Relaxed structures from a DFT study of Sb on Si's site in HfSiO4 (I41/amd)

They can include metastable forms and reference structures, such as a clean host or a free molecule. Learned potentials proposed many of the starting structures, and made any amorphous part.

A periodic cell (Hf16O64SbSi15, charge +1), relaxed in r2SCAN:
96
Lattice="6.5812 -6.5812 5.9708 6.5812 6.5812 5.9708 -6.5812 -6.5812 5.9708" pbc="T T T"
O -1.209 -1.601 2.646
O 1.21 -1.599 2.647
Si 0 -1.634 3.735
Hf 3.373 1.643 3.772
O 3.292 -2.857 4.148
O 3.31 -0.422 4.153
O 0.001 -2.86 4.801
O -0.001 -0.42 4.823
Hf -0.001 -4.936 5.225
Si 3.296 -1.642 5.226
O -4.518 -4.939 5.63
O -2.078 -4.936 5.648
O 2.079 -4.937 5.646
O 4.517 -4.937 5.628
O 2.091 1.646 5.715
O 4.529 1.646 5.653
O 2.08 -1.644 6.304
O 4.516 -1.628 6.299
Si -3.301 -4.937 6.716
Si 3.301 -4.937 6.715
Hf 0 -1.665 6.705
Hf 6.583 -1.561 6.674
Hf 6.584 4.854 6.677
Si 3.322 1.645 6.754
O 6.579 -6.236 6.916
O 6.584 -3.632 6.916
O 0.001 -6.148 7.114
O 0.001 -3.725 7.114
O 6.58 0.442 7.142
O 6.581 2.851 7.144
O -3.332 -6.148 7.802
O 3.334 -6.146 7.803
O -3.338 -3.727 7.804
O 3.336 -3.728 7.805
O 3.333 0.425 7.822
O 3.334 2.864 7.822
Hf -3.292 -8.226 8.211
Hf 3.292 -8.226 8.215
Si 0 -4.937 8.189
Sb 6.584 -4.933 8.213
Hf 3.294 -1.648 8.21
Si 6.582 1.646 8.231
O -1.221 -8.185 8.598
O 1.221 -8.184 8.598
O -1.221 -1.688 8.598
O 1.221 -1.688 8.597
O 5.372 -1.69 8.617
O 7.791 -1.689 8.617
O -1.204 -4.935 9.278
O 1.204 -4.935 9.277
O 5.37 1.644 9.306
O 7.792 1.644 9.307
O 5.278 -4.939 9.503
O 7.886 -4.945 9.505
Si 0 -8.197 9.665
Hf 3.207 -4.937 9.749
Si 0 -1.676 9.665
Si 6.581 -1.657 9.705
Hf 3.309 1.647 9.715
Hf 9.853 1.647 9.709
O 3.29 -9.439 10.119
O 3.274 -7.002 10.123
O 3.273 -2.87 10.121
O 9.89 -2.869 10.121
O 3.29 -0.434 10.117
O 9.875 -0.435 10.117
O -0.001 -9.427 10.704
O 0 -0.446 10.704
O -0.001 -6.989 10.765
O -0.001 -2.883 10.765
O 6.583 -2.874 10.79
O 6.582 -0.434 10.775
Hf 0.002 -11.516 11.061
Si 3.287 -8.222 11.196
Hf 0.004 -4.936 11.196
Si 3.287 -1.65 11.195
Si 9.876 -1.65 11.196
Hf 6.58 -4.937 11.325
O 2.053 -4.936 11.626
O 4.492 -4.936 11.688
O 2.066 -8.208 12.267
O 4.503 -8.227 12.273
O 2.068 -1.662 12.268
O 11.096 -1.663 12.27
O 4.502 -1.648 12.273
O 8.662 -1.648 12.275
Si 3.26 -4.937 12.726
Hf 6.58 -1.628 12.68
O 6.582 -6.162 13.125
O 6.582 -3.711 13.123
O 3.249 -6.158 13.793
O 3.248 -3.716 13.792
Hf 3.286 -8.229 14.175
Si 6.582 -4.936 14.181
O 5.355 -4.937 15.237
O 7.808 -4.937 15.236

A periodic cell (Hf16O64SbSi15, charge -1), relaxed in r2SCAN:
96
Lattice="6.5812 -6.5812 5.9708 6.5812 6.5812 5.9708 -6.5812 -6.5812 5.9708" pbc="T T T"
O 1.188 -1.663 2.601
O -1.24 -1.638 2.666
Si -0.003 -1.63 3.714
Hf 3.325 1.692 3.832
O 3.245 -2.82 4.11
O 3.268 -0.4 4.161
O 0 -2.843 4.801
O 0.067 -0.404 4.79
Hf -0.016 -4.92 5.224
Si 3.289 -1.631 5.219
O 4.415 -4.78 5.535
O -2.095 -4.934 5.648
O -4.535 -5.005 5.662
O 2.036 -4.928 5.658
O 4.537 1.649 5.669
O 2.103 1.554 5.809
O 2.091 -1.651 6.308
O 4.517 -1.652 6.283
Hf 6.532 4.904 6.618
O 6.016 -6.295 6.72
Si -3.307 -4.936 6.736
Si 3.291 -4.922 6.701
Hf 6.588 -1.722 6.714
Hf 0.011 -1.638 6.683
Si 3.352 1.619 6.791
O 6.587 -3.758 7.017
O -0.015 -6.138 7.128
O -0.006 -3.718 7.119
O 6.589 0.395 7.15
O 6.564 2.829 7.116
O 3.316 -6.165 7.751
O -3.256 -6.128 7.848
O -3.303 -3.7 7.786
O 3.328 -3.734 7.811
O 3.394 0.402 7.856
O 3.322 2.845 7.853
Hf -3.314 -8.205 8.21
Hf 3.29 -8.234 8.21
Sb 6.961 -5.299 8.207
Si 0.023 -4.925 8.213
Hf 3.313 -1.667 8.21
Si 6.57 1.626 8.208
O -1.23 -8.205 8.629
O 1.212 -8.204 8.607
O -1.201 -1.677 8.567
O 1.243 -1.737 8.567
O 5.377 -1.678 8.609
O 7.808 -1.672 8.669
O -1.18 -4.918 9.306
O 1.255 -4.946 9.27
O 5.363 1.655 9.302
O 7.785 1.66 9.29
O 5.414 -4.954 9.4
Si 0.024 -1.706 9.629
Si 0 -8.219 9.691
Hf 3.374 -4.945 9.705
O 7.943 -4.373 9.716
Si 6.565 -1.645 9.719
Hf 3.284 1.633 9.738
Hf 9.841 1.678 9.693
O 3.26 -9.449 10.14
O 3.278 -7.012 10.105
O 3.297 -2.871 10.134
O 9.998 -2.813 10.099
O 3.295 -0.446 10.114
O 9.882 -0.398 10.143
O 0.078 -0.462 10.623
O 0 -9.45 10.735
O -0.001 -2.892 10.748
O 0.008 -7.017 10.781
O 6.572 -0.39 10.762
O 6.42 -2.769 10.883
Hf -0.084 -11.552 11.136
Si 3.281 -8.218 11.195
Hf 0.038 -4.97 11.196
Si 3.275 -1.646 11.201
Si 9.862 -1.637 11.195
Hf 6.619 -4.855 11.255
O 2.081 -4.945 11.611
O 4.513 -4.934 11.649
O 8.623 -1.657 12.246
O 2.075 -8.213 12.285
O 4.513 -8.202 12.25
O 11.039 -1.77 12.29
O 2.046 -1.623 12.26
O 4.464 -1.604 12.309
Si 3.285 -4.936 12.698
Hf 6.548 -1.615 12.696
O 6.578 -6.166 13.118
O 6.584 -3.702 13.135
O 3.272 -6.149 13.781
O 3.271 -3.707 13.761
Hf 3.296 -8.227 14.179
Si 6.59 -4.945 14.179
O 5.35 -4.938 15.228
O 7.81 -4.943 15.242

A periodic cell (Hf16O64SbSi15, charge -3), relaxed in r2SCAN:
96
Lattice="6.5812 -6.5812 5.9708 6.5812 6.5812 5.9708 -6.5812 -6.5812 5.9708" pbc="T T T"
O -1.23 -1.633 2.693
O 1.208 -1.616 2.655
Si 0.008 -1.673 3.746
Hf 3.127 1.638 3.725
O 3.271 -2.841 4.128
O 3.311 -0.426 4.168
O 0.023 -2.932 4.787
O 0.1 -0.551 4.908
Hf 0.114 -5.005 5.239
Si 3.293 -1.653 5.226
O -4.388 -5.062 5.534
O 4.537 -4.932 5.479
O -1.995 -4.96 5.666
O 2.195 -4.935 5.678
O 2.073 1.652 5.705
O 4.506 1.659 5.654
O 4.516 -1.72 6.296
O 2.093 -1.63 6.317
Hf 6.618 -1.608 6.627
Si -3.263 -4.956 6.697
O 7.079 -3.594 6.692
Hf 0.016 -1.681 6.717
Si 3.303 1.661 6.737
Hf 6.574 5.097 6.728
Si 3.542 -4.874 6.819
O 6.598 -6.1 7.017
O 0.034 -6.161 7.114
O 0.026 -3.733 7.14
O 6.617 0.478 7.096
O 6.579 2.906 7.157
O -3.319 -3.713 7.745
O -3.316 -6.156 7.791
O 3.235 -6.173 7.81
O 3.301 0.433 7.796
O 3.327 2.874 7.815
O 3.013 -3.671 7.853
Hf -3.315 -8.208 8.207
Hf 3.278 -8.191 8.213
Si -0.022 -4.954 8.213
Sb 5.902 -4.359 8.162
Hf 3.268 -1.652 8.216
Si 6.599 1.668 8.206
O 1.201 -8.194 8.583
O -1.248 -8.132 8.561
O -1.239 -1.673 8.607
O 1.197 -1.634 8.622
O 7.79 -1.64 8.6
O 5.32 -1.401 8.586
O 1.155 -4.984 9.333
O -1.26 -4.939 9.258
O 5.387 1.624 9.287
O 7.808 1.622 9.305
O 7.768 -5.014 9.426
Si -0.034 -8.172 9.628
Si 6.526 -1.782 9.634
O 5.202 -5.498 9.667
Si -0.026 -1.657 9.686
Hf 3.342 1.619 9.704
Hf 9.893 1.641 9.744
Hf 3.23 -4.991 9.791
O 3.288 -9.475 10.142
O 3.159 -7.056 10.121
O 3.326 -2.884 10.136
O 9.854 -2.867 10.11
O 3.275 -0.46 10.097
O 9.87 -0.454 10.102
O -0.096 -9.424 10.602
O 6.607 -0.505 10.749
O -0.004 -0.433 10.73
O -0.023 -6.993 10.758
O -0.02 -2.863 10.762
O 6.53 -2.876 10.862
Hf 0.086 -11.499 11.152
Si 3.291 -8.246 11.196
Hf 6.567 -5.025 11.169
Hf -0.043 -4.896 11.196
Si 3.281 -1.655 11.194
Si 9.867 -1.652 11.191
O 2.045 -4.928 11.637
O 4.481 -4.865 11.748
O 4.523 -8.233 12.249
O 2.1 -8.132 12.273
O 2.059 -1.652 12.259
O 8.662 -1.675 12.271
O 4.483 -1.628 12.274
O 11.083 -1.628 12.27
Hf 6.576 -1.664 12.64
Si 3.242 -4.915 12.747
O 6.598 -6.177 13.103
O 6.604 -3.705 13.126
O 3.252 -6.152 13.793
O 3.209 -3.694 13.806
Hf 3.256 -8.23 14.173
Si 6.596 -4.943 14.158
O 5.359 -4.962 15.186
O 7.83 -4.948 15.222

A periodic cell (Hf16O64SbSi15, charge -2, atomic moments summing to 0.6 μB), relaxed in r2SCAN:
96
Lattice="6.5812 -6.5812 5.9708 6.5812 6.5812 5.9708 -6.5812 -6.5812 5.9708" pbc="T T T"
O 1.205 -1.621 2.645
O -1.233 -1.62 2.696
Si 0.011 -1.655 3.745
Hf 3.155 1.642 3.724
O 3.275 -2.846 4.139
O 3.294 -0.425 4.163
O 0.007 -2.916 4.785
O 0.143 -0.539 4.915
Hf 0.036 -4.975 5.221
Si 3.299 -1.649 5.227
O -4.405 -5.079 5.527
O 4.511 -4.889 5.585
O 4.498 1.658 5.643
O -2.026 -4.95 5.658
O 2.112 -4.95 5.652
O 2.067 1.648 5.687
O 2.105 -1.665 6.329
O 4.526 -1.682 6.289
Hf 6.625 -1.613 6.619
Si -3.287 -4.953 6.697
Si 3.355 -4.925 6.746
O 7.131 -3.575 6.705
Hf 0.022 -1.679 6.717
Si 3.296 1.652 6.728
Hf 6.578 5.062 6.716
O 6.627 -6.113 7.011
O 0.01 -6.158 7.113
O 0.013 -3.735 7.129
O 6.599 0.469 7.104
O 6.572 2.902 7.148
O -3.323 -3.71 7.746
O 3.265 -6.17 7.792
O -3.323 -6.149 7.794
O 3.16 -3.715 7.832
O 3.301 0.424 7.791
O 3.312 2.866 7.809
Hf -3.32 -8.205 8.206
Hf 3.28 -8.215 8.214
Si -0.029 -4.951 8.211
Sb 6.083 -4.461 8.205
Hf 3.295 -1.658 8.206
Si 6.59 1.668 8.201
O 1.197 -8.198 8.573
O -1.25 -8.135 8.564
O -1.228 -1.673 8.603
O 1.215 -1.659 8.621
O 7.809 -1.631 8.621
O 5.357 -1.533 8.579
O 1.169 -4.961 9.309
O -1.262 -4.934 9.264
O 5.374 1.627 9.284
O 7.797 1.63 9.299
O 7.751 -4.994 9.402
Si -0.033 -8.171 9.63
O 5.212 -5.515 9.711
Si -0.014 -1.656 9.683
Si 6.565 -1.71 9.668
Hf 3.32 1.617 9.695
Hf 9.88 1.652 9.73
Hf 3.252 -4.987 9.796
O 3.28 -9.474 10.141
O 3.154 -7.056 10.104
O 3.32 -2.887 10.121
O 9.863 -2.861 10.104
O 3.308 -0.466 10.084
O 9.888 -0.435 10.12
O -0.097 -9.418 10.615
O -0.009 -6.985 10.749
O -0.009 -0.428 10.725
O -0.019 -2.858 10.769
O 6.53 -2.871 10.822
O 6.587 -0.468 10.759
Hf 0.08 -11.492 11.162
Si 3.293 -8.236 11.191
Hf 6.549 -5.023 11.216
Hf -0.042 -4.899 11.193
Si 3.288 -1.661 11.185
Si 9.872 -1.652 11.191
O 2.042 -4.934 11.633
O 4.475 -4.838 11.765
O 4.532 -8.221 12.24
O 2.064 -1.654 12.249
O 2.112 -8.106 12.28
O 8.654 -1.668 12.261
O 4.486 -1.637 12.273
O 11.081 -1.642 12.278
Hf 6.568 -1.661 12.65
Si 3.229 -4.909 12.752
O 6.579 -6.174 13.122
O 6.586 -3.709 13.126
O 3.257 -6.14 13.806
O 3.192 -3.693 13.818
Hf 3.273 -8.221 14.168
Si 6.575 -4.936 14.176
O 5.348 -4.947 15.226
O 7.814 -4.942 15.228

A periodic cell (Hf16O64SbSi15, atomic moments summing to 0.8 μB), relaxed in r2SCAN:
96
Lattice="6.5812 -6.5812 5.9708 6.5812 6.5812 5.9708 -6.5812 -6.5812 5.9708" pbc="T T T"
O 0.422 0.281 0.812
O -1.184 -1.597 2.604
O 1.233 -1.649 2.656
Si 0.009 -1.632 3.719
Hf 3.262 1.638 3.737
O 3.304 -0.433 4.134
O 3.314 -2.873 4.164
O -0.007 -2.847 4.799
O -0.045 -0.395 4.78
Hf 0.009 -4.933 5.221
Si 3.298 -1.642 5.222
O 2.093 -4.953 5.646
O -4.447 -4.847 5.556
O 4.505 1.633 5.636
O 4.545 -4.985 5.66
O -2.047 -4.935 5.65
O 2.075 1.644 5.685
O 2.069 -1.622 6.28
O 4.508 -1.639 6.309
Hf 6.611 4.848 6.624
Si -3.293 -4.93 6.701
Si 3.309 -4.932 6.724
Hf -0.008 -1.65 6.692
Hf 6.58 -1.682 6.706
Si 3.304 1.642 6.732
O 6.586 -3.744 6.997
O 0.005 -6.147 7.118
O 0.004 -3.724 7.112
O 6.573 0.395 7.146
O 6.583 2.82 7.127
O -3.33 -6.161 7.765
O 3.355 -6.125 7.839
O -3.317 -3.734 7.802
O 3.288 -3.707 7.786
O 3.317 0.429 7.811
O 3.326 2.87 7.796
Hf -3.289 -8.235 8.205
Hf 3.304 -8.218 8.207
Sb 6.327 -5.203 8.21
Si -0.024 -4.934 8.197
Hf 3.288 -1.648 8.21
Si 6.59 1.614 8.217
O -1.211 -8.208 8.604
O 1.23 -8.195 8.618
O -1.232 -1.727 8.575
O 1.21 -1.69 8.573
O 5.362 -1.688 8.648
O 7.789 -1.683 8.613
O -1.243 -4.952 9.269
O 1.182 -4.942 9.286
O 5.377 1.647 9.295
O 7.8 1.644 9.302
O 7.783 -4.93 9.42
O 5.224 -4.52 9.627
Si -0.012 -1.703 9.638
Si 0.002 -8.22 9.682
Si 6.592 -1.654 9.713
Hf 9.873 1.632 9.722
Hf 3.319 1.657 9.702
Hf 3.211 -4.912 9.788
O 3.33 -9.415 10.086
O 3.294 -6.991 10.127
O 9.868 -2.874 10.129
O 3.212 -2.843 10.11
O 3.288 -0.418 10.127
O 9.878 -0.445 10.111
O -0.04 -0.462 10.645
O 0.005 -9.449 10.73
O 0 -2.904 10.746
O -0.007 -7.02 10.779
O 6.59 -0.407 10.763
O 6.671 -2.806 10.859
Hf 0.061 -11.538 11.097
Si 3.292 -8.22 11.189
Hf -0.031 -4.976 11.193
Si 3.296 -1.645 11.192
Si 9.884 -1.649 11.196
Hf 6.567 -4.88 11.287
O 2.039 -4.941 11.638
O 4.481 -4.975 11.738
O 2.067 -8.238 12.257
O 4.498 -8.225 12.271
O 2.098 -1.734 12.274
O 4.522 -1.651 12.259
O 8.688 -1.61 12.298
O 11.113 -1.646 12.258
Si 3.24 -4.953 12.746
Hf 6.598 -1.623 12.684
O 6.58 -6.165 13.112
O 6.588 -3.708 13.131
O 3.217 -6.174 13.809
O 3.252 -3.732 13.812
Hf 3.277 -8.246 14.176
Si 6.577 -4.946 14.177
O 5.358 -4.941 15.242
O 7.815 -4.939 15.224

A periodic cell (Hf16O64SbSi15, charge -3), relaxed in r2SCAN:
96
Lattice="6.5812 -6.5812 5.9708 6.5812 6.5812 5.9708 -6.5812 -6.5812 5.9708" pbc="T T T"
O -1.243 -1.65 2.675
O 1.182 -1.584 2.68
Si -0.031 -1.652 3.758
Hf 3.268 1.531 3.806
O 3.181 -2.897 4.113
O 3.339 -0.541 4.157
O 0.077 -2.897 4.81
O -0.168 -0.475 4.863
Hf 0.044 -5.087 5.197
Si 3.13 -1.78 5.345
O 2.065 -5.206 5.584
O 4.448 -4.878 5.618
O -4.485 -4.974 5.661
O -2.062 -4.986 5.671
O 4.55 1.612 5.685
O 2.14 1.688 5.801
O 1.962 -1.007 6.227
O 4.495 -1.592 6.276
O 2.593 -3.113 6.589
Si 3.241 -4.691 6.734
Hf 0.07 -1.717 6.722
Hf 6.559 -1.607 6.664
Si -3.289 -4.978 6.752
Si 3.381 1.642 6.815
Hf 6.58 5.074 6.755
O 6.603 -3.649 6.893
O -0.002 -6.198 7.138
O 6.475 -6.09 7.096
O -0.042 -3.783 7.112
O 6.605 0.471 7.102
O 6.582 2.896 7.165
O -3.269 -6.193 7.826
O 3.162 -6.042 7.803
O -3.309 -3.765 7.83
O 3.393 0.446 7.904
O 3.371 2.887 7.852
O 4.02 -3.878 8.105
Hf 3.326 -1.716 8.14
Hf 3.285 -8.171 8.188
Si -0.004 -4.97 8.208
Si 6.591 1.657 8.209
Hf -3.298 -8.253 8.277
O -1.211 -8.223 8.611
O 1.235 -8.2 8.617
O -1.195 -1.713 8.633
O 1.24 -1.719 8.62
O 7.823 -1.657 8.611
O 5.343 -1.479 8.581
Sb 6.114 -4.46 8.653
O -1.19 -4.976 9.312
O 1.242 -4.888 9.268
O 5.403 1.634 9.324
O 7.816 1.589 9.266
O 7.878 -5.114 9.545
Si 6.551 -1.942 9.641
Si 0.005 -8.207 9.677
Si 0.022 -1.684 9.704
Hf 9.87 1.59 9.744
Hf 3.292 -4.999 9.751
Hf 3.311 1.607 9.759
O 3.289 -9.469 10.142
O 3.311 -7.044 10.128
O 9.92 -0.499 10.087
O 3.261 -2.893 10.158
O 9.883 -2.919 10.156
O 3.265 -0.448 10.169
O 0.004 -9.431 10.704
O 6.555 -0.598 10.75
O 0.04 -6.984 10.753
O 0.012 -2.879 10.795
O 0.023 -0.456 10.765
O 6.648 -2.937 10.999
Si 3.31 -8.265 11.215
Hf 0.013 -4.907 11.216
Si 3.27 -1.667 11.226
Si 9.88 -1.679 11.2
Hf -0.022 -11.528 11.266
Hf 6.714 -5.055 11.386
O 2.096 -4.965 11.636
O 4.54 -4.961 11.596
O 4.517 -8.293 12.298
O 2.083 -8.214 12.269
O 2.059 -1.653 12.314
O 4.49 -1.693 12.297
O 8.681 -1.658 12.295
O 11.09 -1.625 12.287
Si 3.332 -4.964 12.7
Hf 6.576 -1.688 12.679
O 6.53 -6.199 13.2
O 6.599 -3.762 13.22
O 3.339 -6.191 13.759
O 3.316 -3.752 13.773
Hf 3.288 -8.278 14.192
Si 6.585 -4.98 14.276
O 5.358 -4.976 15.317
O 7.83 -4.984 15.298

A periodic cell (Hf16O64SbSi15, charge -3), relaxed in r2SCAN:
96
Lattice="6.5812 -6.5812 5.9708 6.5812 6.5812 5.9708 -6.5812 -6.5812 5.9708" pbc="T T T"
O 1.245 -1.854 2.679
O -1.206 -1.658 2.676
Si 0.03 -1.587 3.737
Hf 3.353 1.705 3.824
O 3.306 -2.828 4.145
O 3.272 -0.404 4.181
O -0.044 -2.829 4.819
O 0.068 -0.42 4.863
Si 3.304 -1.632 5.239
Hf -0.121 -4.907 5.268
O -4.536 -4.885 5.45
O 4.422 -4.839 5.547
O -2.204 -4.96 5.696
O 2.016 -4.919 5.676
O 4.55 1.635 5.679
O 2.109 1.601 5.78
O 2.092 -1.655 6.305
O 4.521 -1.635 6.308
O 6.299 -6.423 6.41
Si 3.286 -4.916 6.705
Hf 6.585 -1.814 6.745
Hf 0.003 -1.64 6.697
Si -3.566 -4.99 6.824
Si 3.346 1.632 6.783
Hf 6.559 4.83 6.808
O 6.537 -3.812 7.022
O -0.037 -3.73 7.099
O 6.558 2.752 7.125
O -0.021 -6.143 7.168
O 6.586 0.336 7.172
O 3.35 -6.154 7.761
O -3.23 -3.687 7.811
O 3.332 -3.714 7.796
O 3.348 0.408 7.844
O 3.385 2.871 7.824
O -3.014 -6.189 7.883
Sb 7.262 -5.466 8.063
Hf -3.253 -8.206 8.233
Hf 3.302 -8.218 8.223
Si 0.022 -4.902 8.224
Hf 3.298 -1.669 8.224
Si 6.571 1.557 8.232
O 1.247 -1.848 8.54
O -1.195 -8.237 8.624
O 1.233 -8.194 8.613
O -1.206 -1.758 8.559
O 5.367 -1.677 8.643
O 7.811 -1.675 8.672
O 1.253 -4.892 9.277
O 5.356 1.631 9.321
O 7.775 1.637 9.315
O -1.146 -4.831 9.352
O 5.362 -4.814 9.474
O 7.97 -4.43 9.646
Si 0.036 -1.62 9.602
Si 0.022 -8.183 9.694
Hf 3.446 -4.915 9.729
Si 6.575 -1.629 9.723
Hf 3.263 1.668 9.743
Hf 9.833 1.675 9.711
O 3.318 -9.404 10.108
O 3.286 -6.993 10.118
O 10.004 -2.812 10.147
O 3.268 -0.443 10.109
O 0.124 -0.138 10.089
O 3.257 -2.854 10.163
O 9.913 -0.4 10.157
O 0.013 -6.96 10.748
O -0.005 -9.385 10.763
O 0.019 -2.696 10.838
O 6.564 -0.379 10.777
O 6.504 -2.754 10.873
Hf -0.057 -11.506 11.044
Si 3.29 -8.207 11.199
Hf 0.047 -4.943 11.19
Hf 6.583 -4.851 11.162
Si 3.266 -1.626 11.218
Si 9.897 -1.622 11.224
O 2.062 -4.942 11.64
O 4.498 -4.955 11.709
O 2.074 -8.245 12.276
O 4.505 -8.169 12.266
O 11.067 -1.731 12.331
O 2.06 -1.564 12.309
O 4.486 -1.642 12.291
O 8.65 -1.628 12.266
Si 3.261 -4.944 12.73
Hf 6.566 -1.626 12.685
O 6.548 -3.693 13.05
O 6.579 -6.169 13.139
O 3.245 -6.159 13.809
O 3.227 -3.704 13.772
Si 6.572 -4.904 14.143
Hf 3.314 -8.265 14.19
O 7.834 -4.69 15.12
O 5.307 -4.772 15.165
